Relaxed structures: Sc4InGaN2

In Sc4InGaN2, every In atom was replaced by Al or Sb. Each began in the structure of Sc4InGaN2, and the atoms and the lattice relaxed within its symmetry.

Sc4InGaN2 (P-6m2), relaxed in optB86b-vdW (VASP):
{"group": "P-6m2", "cell": {"a": 3.235, "c": 14.391}, "sites": [["Ga", "1b", 0, 0, 0.5], ["In", "1e", "2/3", "1/3", 0], ["N", "2h", "1/3", "2/3", 0.257], ["Sc", "2g", 0, 0, 0.1746], ["Sc", "2i", "2/3", "1/3", 0.3432]]}

Sc4InGaN2 (P-6m2), relaxed in MS-PBEl (VASP):
{"group": "P-6m2", "cell": {"a": 3.268, "c": 14.467}, "sites": [["Ga", "1b", 0, 0, 0.5], ["In", "1e", "2/3", "1/3", 0], ["N", "2h", "1/3", "2/3", 0.257], ["Sc", "2g", 0, 0, 0.174], ["Sc", "2i", "2/3", "1/3", 0.344]]}

Sc4AlGaN2 (P-6m2), relaxed in optB86b-vdW (VASP):
{"group": "P-6m2", "cell": {"a": 3.204, "c": 14.252}, "sites": [["Al", "1e", "2/3", "1/3", 0], ["Ga", "1b", 0, 0, 0.5], ["N", "2h", "1/3", "2/3", 0.2537], ["Sc", "2g", 0, 0, 0.1677], ["Sc", "2i", "2/3", "1/3", 0.3398]]}

Sc4AlGaN2 (P-6m2), relaxed in HSE06 (our DFT code):
{"group": "P-6m2", "cell": {"a": 3.211, "c": 14.244}, "sites": [["Al", "1e", "2/3", "1/3", 0], ["Ga", "1b", 0, 0, 0.5], ["N", "2h", "1/3", "2/3", 0.2534], ["Sc", "2g", 0, 0, 0.1673], ["Sc", "2i", "2/3", "1/3", 0.3393]]}

Sc4SbGaN2 (P-6m2), relaxed in optB86b-vdW (VASP):
{"group": "P-6m2", "cell": {"a": 3.273, "c": 13.96}, "sites": [["Ga", "1b", 0, 0, 0.5], ["N", "2h", "1/3", "2/3", 0.2517], ["Sb", "1e", "2/3", "1/3", 0], ["Sc", "2g", 0, 0, 0.1685], ["Sc", "2i", "2/3", "1/3", 0.3395]]}

Sc4SbGaN2 (P-6m2), relaxed in r2SCAN (our DFT code):
{"group": "P-6m2", "cell": {"a": 3.288, "c": 13.926}, "sites": [["Ga", "1b", 0, 0, 0.5], ["N", "2h", "1/3", "2/3", 0.251], ["Sb", "1e", "2/3", "1/3", 0], ["Sc", "2g", 0, 0, 0.1682], ["Sc", "2i", "2/3", "1/3", 0.3398]]}

Sc4SbGaN2 (P-6m2), relaxed in MS-PBEl (VASP):
{"group": "P-6m2", "cell": {"a": 3.305, "c": 14.018}, "sites": [["Ga", "1b", 0, 0, 0.5], ["N", "2h", "1/3", "2/3", 0.2512], ["Sb", "1e", "2/3", "1/3", 0], ["Sc", "2g", 0, 0, 0.1669], ["Sc", "2i", "2/3", "1/3", 0.3399]]}

Sc4SbGaN2 (P-6m2), relaxed in HSE06 (our DFT code):
{"group": "P-6m2", "cell": {"a": 3.278, "c": 13.941}, "sites": [["Ga", "1b", 0, 0, 0.5], ["N", "2h", "1/3", "2/3", 0.2506], ["Sb", "1e", "2/3", "1/3", 0], ["Sc", "2g", 0, 0, 0.1678], ["Sc", "2i", "2/3", "1/3", 0.339]]}

Sc4AlGaN2 (P-6m2), held on the lattice of Sc4InGaN2, relaxed in PBEsol (our DFT code):
{"group": "P-6m2", "cell": {"a": 3.213, "c": 14.369}, "sites": [["Al", "1e", "2/3", "1/3", 0], ["Ga", "1b", 0, 0, 0.5], ["N", "2h", "1/3", "2/3", 0.2537], ["Sc", "2g", 0, 0, 0.1692], ["Sc", "2i", "2/3", "1/3", 0.3386]]}

Sc4AlGaN2 (P-6m2), held on the lattice of Sc4InGaN2, relaxed in optB86b-vdW (VASP):
{"group": "P-6m2", "cell": {"a": 3.236, "c": 14.391}, "sites": [["Al", "1e", "2/3", "1/3", 0], ["Ga", "1b", 0, 0, 0.5], ["N", "2h", "1/3", "2/3", 0.2538], ["Sc", "2g", 0, 0, 0.1686], ["Sc", "2i", "2/3", "1/3", 0.3392]]}

Sc4AlGaN2 (P-6m2), held on the lattice of Sc4InGaN2, relaxed in r2SCAN (our DFT code):
{"group": "P-6m2", "cell": {"a": 3.247, "c": 14.4}, "sites": [["Al", "1e", "2/3", "1/3", 0], ["Ga", "1b", 0, 0, 0.5], ["N", "2h", "1/3", "2/3", 0.254], ["Sc", "2g", 0, 0, 0.1686], ["Sc", "2i", "2/3", "1/3", 0.3393]]}

Sc4AlGaN2 (P-6m2), held on the lattice of Sc4InGaN2, relaxed in HSE06 (our DFT code):
{"group": "P-6m2", "cell": {"a": 3.241, "c": 14.427}, "sites": [["Al", "1e", "2/3", "1/3", 0], ["Ga", "1b", 0, 0, 0.5], ["N", "2h", "1/3", "2/3", 0.2534], ["Sc", "2g", 0, 0, 0.1681], ["Sc", "2i", "2/3", "1/3", 0.3384]]}
